Computed properties of Ta2Pd3Ru3Si4 (I4/mmm)

Ta2Pd3Ru3Si4 was derived from TaRu3Si2 (P4/mmm) by replacing 50% of the Ru by Pd in an ordered pattern.

Our DFT code relaxed the cell in r2SCAN, with our DFT code's soft PAW datasets, plane waves to 500 eV, Gaussian smearing of 0.1 eV. A copy was also relaxed with the hybrid HSE06 (our DFT code) and PBEsol (our DFT code).

Computing times, on virtual CPUs of a shared AMD EPYC server
Method | k-points | One run
r2SCAN (our DFT code) | 8×8×8 | 90 s on 1 CPU
PBEsol (our DFT code) | 8×8×8 | 59 s on 1 CPU
OFR2 (VASP) | 8×8×8 | not given
r2SCAN+D3(BJ)-ATM (our DFT code) | 8×8×8 | 2.7 min on 2 CPUs
HISS (our DFT code) | 8×8×8 | 56 s on 16 CPUs
HSE06 (our DFT code) | 8×8×8 | 52 s on 16 CPUs
One run is the wall time to compute the 12-atom cell from scratch, at fixed geometry with those k-points, plus any analysis of its bands, orbitals and charges, which differs between methods.

HSE06 tends to make a metal's bands too wide and its moments too large, so a GGA is often nearer to measurement. The density of states is a broadened average over interpolated bands, and can be 20% or more from the value at the Fermi level itself.

The crystal is tetragonal (I4/mmm). Its primitive cell in fractional coordinates:
a, b, c = 4.088, 4.088, 10.418 Å; α, β, γ = 101.31°, 101.31°, 90°
Si 0.1711 0.1711 0.3422
Si 0.6711 0.6711 0.3422
Si 0.3289 0.3289 0.6578
Si 0.8289 0.8289 0.6578
Pd 0.25 0.75 0.5
Pd 0.5992 0.0992 0.1984
Pd 0.9008 0.4008 0.8016
Ru 0.75 0.25 0.5
Ru 0.1041 0.6041 0.2082
Ru 0.3959 0.8959 0.7918
Ta 0 0 0
Ta 0.5 0.5 0

Property | r2SCAN | HSE06 | PBEsol
Formation energy (eV/atom) | −0.365 | −0.490 | −0.444
Volume per atom (Å³) | 13.94 | 13.82 | 13.80
Bulk modulus (GPa) | n/a | 237 | 235
Density of states within 0.4 eV of E_F (states/eV per atom) | 0.62 | 0.49 | 0.65
Shear modulus (GPa) | n/a | n/a | 61

It has no band gap in r2SCAN, and the states at the Fermi level are mainly Ru d and Ta d. It has none in HISS or HSE06 either.

At 0 K, r2SCAN finds no imaginary vibration at the zone centre. Its r2SCAN energy of mixing from TaRu3Si2 and TaPd3Si2 in the P4/mmm structure is +50 meV/atom.